ZrPtSSe3 (Pm)

ZrPtSSe3 was built from SnPtSSe3 (Pm; itself made from PtSe2 by substitution) by replacing Sn by Zr.

Method
Structure relaxed by rev-vdW-DF2 in the program VASP. Also run on that structure: the hybrid HSE06@PBE (GPAW) and r2SCAN+rVV10 (VASP).

Computing times, on virtual CPUs of a shared server
Method | k-points | One run
rev-vdW-DF2 (VASP) | 4×7×3 | not given
r2SCAN+rVV10 (VASP) | 4×7×3 | not given
HSE06@PBE (GPAW) | 2×4×1 | 1.8 min on 2 CPUs
One run is the wall time to compute the 12-atom cell from scratch, at fixed geometry with those k-points, plus any analysis of its bands, orbitals and charges, which differs between methods.

Spin-orbit coupling is left out of the properties listed below, though the crystal holds Pt. The formation energy's elemental references include the S8 molecule.

Properties
Band gap (eV): rev-vdW-DF2 gives 0.13, HSE06@PBE gives 0.55, r2SCAN+rVV10 gives 0.28
Formation energy (eV/atom): rev-vdW-DF2 gives −0.872
Volume per atom (Å³): rev-vdW-DF2 gives 22.24

Structure
The crystal is monoclinic (Pm). Its primitive cell in extended XYZ format, in Å:
12
Lattice="6.0728 0 0.2202 0 3.7187 0 0.4002 0 11.8309" pbc="T T T"
S 1.979 0 1.594
S 5.317 1.859 7.821
Se 1.426 1.859 4.615
Se 1.335 1.859 10.033
Se 2.477 0 7.398
Se 4.31 0 4.423
Se 4.84 1.859 1.578
Se 4.206 0 10.618
Zr 0.594 0 11.764
Zr 6.077 0 6.296
Pt 2.741 1.859 0.119
Pt 3.534 1.859 6.048